Relaxed structures from a DFT study of Sn on Si's site in Si3N4 (P63/m); Sn relaxed off the site, like an interstitial beside a vacancy

They can include metastable forms, forms that only their symmetry keeps from distorting, and reference structures, such as a clean host or a free molecule. Many lattices were held, and may come from another functional.

A supercell with the defect (48 N, 35 Si and 1 Sn atoms, charge -2), relaxed in r2SCAN:
84
Lattice="3.8027 -6.5864 5.8111 -7.6053 0 5.8111 -3.8027 -6.5864 -5.8111" pbc="T T T"
N -2.8 -8.751 -2.183
N -6.304 -6.426 -2.15
N -2.382 -4.591 -2.21
N -1.115 -11.141 -0.814
Si -3.601 -9.248 -0.72
N -5.194 -8.548 -0.73
N -8.962 -6.78 -0.726
N -1.459 -6.783 -0.733
Si -6.169 -5.441 -0.732
Si -1.592 -5.072 -0.742
N -4.751 -4.466 -0.73
N -1.387 -1.958 -0.727
Sn -0.11 -12.296 0.723
N -7.604 -8.78 0.721
N -2.825 -8.733 0.721
N 0.007 -8.688 0.738
Si -6.017 -8.102 0.733
Si -1.337 -7.785 0.725
Si -8.974 -7.728 0.735
N -6.178 -6.378 0.735
N -2.396 -4.589 0.722
Si -3.987 -3.927 0.71
N -3.818 -2.207 0.727
Si -2.242 -1.512 0.719
Si -2.539 -12.012 2.228
Si -5.45 -11.647 2.194
N -3.879 -10.953 2.181
Si -3.603 -9.245 2.167
N -5.197 -8.552 2.186
N -8.955 -6.786 2.197
N -1.472 -6.783 2.178
Si -6.172 -5.44 2.192
Si 1.393 -5.442 2.167
Si -1.589 -5.077 2.175
Si -9.074 -5.026 2.178
N -7.498 -4.362 2.235
N -4.775 -4.435 2.167
N 0.001 -4.393 2.181
Si 0.21 -2.68 2.176
Si -7.382 -2.642 2.188
N -1.386 -1.964 2.17
N -1.1 -11.149 2.274
Si -0.212 -10.544 3.56
N -7.617 -8.801 3.641
N -0.024 -8.821 3.647
N -2.788 -8.749 3.616
Si 1.557 -8.136 3.605
Si -8.982 -7.745 3.65
Si -1.377 -7.748 3.605
N -6.178 -6.39 3.641
N 1.274 -6.429 3.592
N -2.436 -4.607 3.627
Si -4.013 -3.913 3.624
N -3.816 -2.208 3.61
Si -2.233 -1.532 3.631
Si -5.176 -1.142 3.641
N -6.223 -11.203 3.671
Si -7.842 -10.526 3.71
Si -6.027 -8.126 3.658
N -6.584 -2.146 3.653
N -3.698 -10.952 5.035
Si 1.258 -5.435 5.026
Si -5.277 -11.608 5.092
Si -3.578 -9.234 5.077
N -5.154 -8.549 5.084
N -1.435 -6.795 5.074
Si -6.211 -5.433 5.093
Si -1.639 -5.072 5.085
N -7.601 -4.39 5.086
N -4.824 -4.388 5.069
N -0.076 -4.367 5.071
Si -7.398 -2.673 5.093
N -5.957 -11.116 6.542
N -2.774 -8.75 6.539
Si -6.075 -8.139 6.539
Si -1.378 -7.733 6.533
N -6.105 -6.352 6.529
N 1.206 -6.38 6.536
N -2.472 -4.634 6.539
Si -4.043 -3.907 6.55
N -6.546 -2.225 6.541
N -5.151 -8.536 7.998
N -1.433 -6.787 7.993
N -4.815 -4.409 8.009

A supercell with the defect (120 N, 89 Si and 1 Sn atoms, charge -2), relaxed in r2SCAN:
210
Lattice="0 -13.1728 0 -11.408 -6.5864 0 0 0 -14.5277" pbc="T T T"
N -9.756 -17.698 -13.801
N -11.395 -15.28 -13.801
N -6.57 -15.341 -13.801
Si -9.873 -14.728 -13.801
Si -5.18 -14.319 -13.801
N -2.596 -12.959 -13.801
N -9.905 -12.935 -13.801
Sn -0.108 -12.286 -13.801
N -6.283 -11.222 -13.801
Si -7.848 -10.482 -13.801
N -10.346 -8.81 -13.801
N -7.601 -8.773 -13.801
N -2.821 -8.736 -13.801
Si -6.013 -8.099 -13.801
Si -1.33 -7.793 -13.801
Si -8.974 -7.722 -13.801
N -6.17 -6.373 -13.801
N -2.396 -4.595 -13.801
Si -3.98 -3.918 -13.801
N -3.81 -2.202 -13.801
Si -2.236 -1.5 -13.801
Si -9.078 -18.19 -12.351
Si -10.017 -12.022 -12.358
Si -11.197 -9.263 -12.356
Si -3.598 -9.249 -12.359
N -1.382 -1.955 -12.351
Si -7.38 -15.817 -12.343
N -8.95 -15.124 -12.342
N -5.237 -13.377 -12.341
Si -2.54 -12.01 -12.297
Si -5.448 -11.654 -12.347
N -11.406 -10.978 -12.338
N -8.636 -10.966 -12.331
N -3.884 -10.953 -12.332
N -5.193 -8.55 -12.344
N -8.952 -6.779 -12.335
N -1.458 -6.789 -12.339
Si -6.17 -5.433 -12.342
Si -1.586 -5.082 -12.346
N -7.499 -4.364 -12.287
N -4.765 -4.437 -12.35
N -1.105 -11.142 -12.249
Si -0.223 -10.534 -10.961
N -10 -17.78 -10.916
N -6.577 -15.335 -10.878
Si -9.828 -14.711 -10.918
Si -5.18 -14.324 -10.887
N -10.004 -12.973 -10.896
N -2.526 -13.007 -10.858
N -6.258 -11.213 -10.879
Si -7.829 -10.489 -10.885
N -7.606 -8.778 -10.871
N -2.795 -8.764 -10.894
N -0.009 -8.804 -10.88
N -10.394 -8.747 -10.898
Si -6.014 -8.108 -10.892
Si -1.379 -7.755 -10.913
Si -8.983 -7.732 -10.896
N -6.171 -6.384 -10.887
N -2.411 -4.602 -10.884
Si -3.999 -3.923 -10.892
N -3.814 -2.212 -10.893
Si -2.232 -1.527 -10.892
Si -9.202 -18.232 -9.454
Si -7.4 -15.844 -9.445
N -8.983 -15.142 -9.444
N -5.223 -13.377 -9.431
Si -10.031 -12.027 -9.449
Si -2.419 -12.022 -9.441
Si -5.397 -11.654 -9.44
N -11.406 -10.976 -9.435
N -8.636 -10.993 -9.433
N -3.806 -10.978 -9.431
N -1.002 -11.024 -9.441
Si -11.2 -9.259 -9.448
Si -3.592 -9.265 -9.447
N -5.181 -8.566 -9.437
N -9.014 -6.788 -9.438
N -1.41 -6.799 -9.444
Si -6.224 -5.43 -9.442
Si -1.586 -5.076 -9.443
N -7.602 -4.391 -9.428
N -4.815 -4.419 -9.439
N -1.376 -1.967 -9.442
N -10.027 -17.788 -7.989
N -6.589 -15.352 -7.986
Si -9.82 -14.699 -7.996
Si -5.189 -14.33 -7.989
N -10.001 -12.971 -7.989
N -2.398 -12.969 -7.981
N -6.236 -11.203 -7.986
Si -7.821 -10.499 -7.988
Si -0.211 -10.508 -8
N -10.394 -8.758 -7.99
N -7.609 -8.783 -7.983
N -2.787 -8.762 -7.989
N -0.002 -8.788 -7.983
Si -6.015 -8.11 -7.99
Si -8.99 -7.739 -7.991
Si -1.38 -7.748 -7.995
N -6.194 -6.384 -7.988
N -2.425 -4.62 -7.988
Si -4.009 -3.915 -7.99
N -3.805 -2.197 -7.988
Si -2.213 -1.516 -7.99
Si -9.197 -18.238 -6.537
Si -7.399 -15.849 -6.537
N -8.982 -15.143 -6.537
N -5.218 -13.38 -6.537
Si -10.029 -12.024 -6.537
Si -2.416 -12.016 -6.537
Si -5.395 -11.655 -6.537
N -8.629 -11 -6.537
N -3.804 -10.979 -6.538
N -1.014 -11.001 -6.537
Si -11.201 -9.263 -6.537
Si -3.592 -9.263 -6.537
N -5.179 -8.56 -6.537
N -9.016 -6.792 -6.537
N -1.41 -6.797 -6.537
Si -6.223 -5.433 -6.537
Si -1.591 -5.074 -6.537
N -7.602 -4.394 -6.538
N -4.817 -4.416 -6.537
N 0 -4.393 -6.538
N -1.378 -1.974 -6.537
N -10.027 -17.788 -5.085
N -6.589 -15.352 -5.088
Si -9.82 -14.699 -5.079
Si -5.189 -14.33 -5.086
N -10.001 -12.971 -5.085
N -2.398 -12.969 -5.093
N -6.236 -11.203 -5.089
Si -7.821 -10.499 -5.086
Si -0.211 -10.508 -5.074
N -10.394 -8.758 -5.085
N -7.609 -8.783 -5.091
N -2.787 -8.762 -5.085
N -0.002 -8.788 -5.09
Si -6.015 -8.11 -5.085
Si -8.99 -7.739 -5.084
Si -1.38 -7.748 -5.08
N -6.194 -6.384 -5.087
N -2.425 -4.62 -5.086
Si -4.009 -3.915 -5.084
N -3.805 -2.197 -5.086
Si -2.213 -1.516 -5.084
Si -9.202 -18.232 -3.621
Si -7.4 -15.844 -3.63
N -8.983 -15.142 -3.631
N -5.223 -13.377 -3.644
Si -10.031 -12.027 -3.626
Si -2.419 -12.022 -3.633
Si -5.397 -11.654 -3.635
N -11.406 -10.976 -3.64
N -8.636 -10.993 -3.641
N -3.806 -10.978 -3.644
N -1.002 -11.025 -3.633
Si -11.2 -9.259 -3.627
Si -3.592 -9.265 -3.628
N -5.181 -8.566 -3.637
N -9.014 -6.788 -3.637
N -1.41 -6.799 -3.631
Si -6.224 -5.43 -3.633
Si -1.586 -5.076 -3.631
N -7.602 -4.391 -3.647
N -4.815 -4.419 -3.635
N -1.376 -1.966 -3.633
N -10 -17.78 -2.159
N -6.577 -15.335 -2.197
Si -9.829 -14.711 -2.157
Si -5.18 -14.324 -2.187
N -10.004 -12.973 -2.178
N -2.526 -13.007 -2.217
N -6.258 -11.213 -2.195
Si -7.829 -10.489 -2.19
N -7.606 -8.778 -2.203
N -2.795 -8.764 -2.181
N -0.009 -8.804 -2.194
N -10.394 -8.747 -2.176
Si -6.014 -8.108 -2.183
Si -1.379 -7.755 -2.161
Si -8.983 -7.732 -2.178
N -6.171 -6.384 -2.188
N -2.411 -4.602 -2.19
Si -3.999 -3.923 -2.183
N -3.814 -2.212 -2.181
Si -2.232 -1.527 -2.183
Si -0.223 -10.534 -2.113
Si -2.54 -12.01 -0.778
N -1.105 -11.143 -0.825
N -7.499 -4.364 -0.787
Si -9.078 -18.19 -0.724
Si -7.38 -15.817 -0.731
N -8.95 -15.124 -0.733
N -5.237 -13.377 -0.734
Si -10.017 -12.022 -0.717
Si -5.447 -11.654 -0.728
N -11.406 -10.978 -0.736
N -8.636 -10.966 -0.744
N -3.884 -10.953 -0.743
Si -11.197 -9.263 -0.719
Si -3.598 -9.249 -0.715
N -5.193 -8.55 -0.731
N -8.952 -6.779 -0.74
N -1.458 -6.789 -0.736
Si -6.17 -5.433 -0.733
Si -1.586 -5.082 -0.729
N -4.765 -4.437 -0.725
N -1.382 -1.955 -0.724

A supercell with the defect (48 N, 35 Si and 1 Sn atoms, charge -2), relaxed in HSE06:
84
Lattice="3.7991 -6.5802 5.8041 -7.5982 0 5.8041 -3.7991 -6.5802 -5.8041" pbc="T T T"
N -2.796 -8.744 -2.179
N -2.38 -4.586 -2.206
N -6.303 -6.423 -2.146
N -1.112 -11.142 -0.814
Si -3.596 -9.241 -0.718
N -5.189 -8.542 -0.728
N -8.955 -6.773 -0.726
N -1.458 -6.775 -0.732
Si -6.166 -5.439 -0.73
Si -1.59 -5.065 -0.74
N -4.748 -4.465 -0.728
N -1.384 -1.956 -0.727
Sn -0.109 -12.285 0.722
N -7.599 -8.772 0.72
N -2.822 -8.723 0.721
N 0.008 -8.677 0.738
Si -6.012 -8.098 0.732
Si -1.335 -7.775 0.725
Si -8.968 -7.718 0.734
N -6.173 -6.374 0.735
N -2.394 -4.584 0.721
Si -3.985 -3.923 0.709
N -3.811 -2.206 0.727
Si -2.236 -1.512 0.719
Si -2.539 -12.006 2.226
Si -5.445 -11.634 2.191
N -3.874 -10.943 2.179
Si -3.598 -9.237 2.166
N -5.192 -8.546 2.184
N -8.949 -6.779 2.196
N -1.47 -6.775 2.176
Si -6.168 -5.438 2.19
Si 1.389 -5.439 2.166
Si -1.588 -5.071 2.174
Si -9.066 -5.021 2.177
N -7.491 -4.359 2.233
N -4.771 -4.433 2.165
N 0.001 -4.389 2.179
Si 0.212 -2.679 2.174
Si -7.372 -2.641 2.185
N -1.382 -1.963 2.169
N -1.097 -11.151 2.273
Si -0.214 -10.538 3.557
N -7.611 -8.795 3.637
N -0.025 -8.816 3.643
N -2.784 -8.74 3.612
Si 1.555 -8.133 3.6
Si -8.972 -7.738 3.647
Si -1.373 -7.739 3.601
N -6.174 -6.386 3.637
N 1.269 -6.427 3.587
N -2.435 -4.602 3.623
Si -4.011 -3.91 3.62
N -3.813 -2.207 3.606
N -6.576 -2.144 3.648
Si -2.23 -1.535 3.628
Si -5.169 -1.14 3.636
N -6.218 -11.192 3.666
Si -7.837 -10.518 3.706
Si -6.022 -8.122 3.654
N -3.695 -10.941 5.03
Si 1.255 -5.436 5.02
Si -5.273 -11.596 5.085
Si -3.573 -9.225 5.071
N -5.148 -8.542 5.079
N -1.432 -6.787 5.068
Si -6.207 -5.429 5.088
Si -1.637 -5.066 5.08
N -7.594 -4.386 5.08
N -4.821 -4.386 5.064
N -0.075 -4.364 5.066
Si -7.389 -2.671 5.086
N -5.956 -11.111 6.535
N -2.768 -8.741 6.531
Si -6.067 -8.132 6.531
Si -1.372 -7.724 6.525
N 1.202 -6.377 6.529
N -6.099 -6.348 6.521
N -2.471 -4.629 6.532
Si -4.042 -3.902 6.542
N -6.539 -2.225 6.534
N -5.144 -8.529 7.988
N -1.43 -6.779 7.984
N -4.812 -4.407 8

A supercell with the defect (48 N, 35 Si and 1 Sn atoms, charge -2), relaxed in PBEsol:
84
Lattice="3.8129 -6.6042 5.8211 -7.6259 0 5.8211 -3.8129 -6.6042 -5.8211" pbc="T T T"
N -2.796 -8.774 -2.185
N -6.334 -6.455 -2.153
N -2.393 -4.592 -2.212
N -1.121 -11.183 -0.806
Si -3.599 -9.276 -0.72
N -5.202 -8.58 -0.731
N -8.99 -6.785 -0.726
N -1.456 -6.792 -0.731
Si -6.194 -5.465 -0.733
Si -1.599 -5.075 -0.742
N -4.772 -4.484 -0.733
N -1.379 -1.966 -0.729
Sn -0.107 -12.354 0.724
N -7.628 -8.802 0.721
N -2.825 -8.749 0.723
N 0.004 -8.736 0.742
Si -6.031 -8.136 0.734
Si -1.331 -7.802 0.727
Si -8.995 -7.737 0.737
N -6.201 -6.406 0.736
N -2.407 -4.591 0.724
Si -4.009 -3.937 0.711
N -3.825 -2.214 0.73
Si -2.24 -1.526 0.721
Si -2.552 -12.056 2.23
Si -5.469 -11.665 2.197
N -3.888 -10.981 2.184
Si -3.601 -9.271 2.172
N -5.206 -8.584 2.191
N -8.982 -6.792 2.203
N -1.47 -6.793 2.18
Si -6.198 -5.466 2.196
Si 1.388 -5.467 2.172
Si -1.596 -5.081 2.18
Si -9.107 -5.027 2.182
N -4.797 -4.452 2.17
N -7.52 -4.374 2.24
N 0.002 -4.405 2.186
Si -7.389 -2.651 2.191
Si 0.223 -2.69 2.182
N -1.378 -1.973 2.175
N -1.104 -11.192 2.271
Si -0.223 -10.576 3.565
N -7.639 -8.827 3.647
N -2.783 -8.77 3.622
Si 1.566 -8.171 3.611
Si -1.369 -7.759 3.611
N 1.266 -6.46 3.599
N -6.201 -6.419 3.647
N -2.449 -4.61 3.633
Si -4.037 -3.923 3.63
N -3.828 -2.214 3.615
Si -2.235 -1.549 3.638
Si -5.181 -1.134 3.647
N -6.246 -11.222 3.677
Si -7.875 -10.555 3.721
N -0.023 -8.849 3.657
Si -6.04 -8.161 3.665
Si -8.998 -7.757 3.658
N -6.59 -2.15 3.659
N -3.709 -10.981 5.044
Si 1.256 -5.462 5.037
Si -5.299 -11.624 5.102
Si -3.575 -9.259 5.086
N -5.161 -8.581 5.095
N -1.435 -6.802 5.082
Si -6.237 -5.458 5.103
Si -1.647 -5.074 5.095
N -7.621 -4.402 5.096
N -4.85 -4.404 5.079
N -0.075 -4.379 5.082
Si -7.406 -2.682 5.1
Si -1.369 -7.742 6.545
N -6.127 -6.384 6.541
N 1.2 -6.41 6.548
N -5.991 -11.128 6.554
N -2.767 -8.771 6.55
Si -6.09 -8.178 6.551
N -2.487 -4.636 6.551
Si -4.069 -3.914 6.562
N -6.554 -2.229 6.553
N -5.156 -8.566 8.011
N -1.433 -6.793 8.007
N -4.838 -4.424 8.026
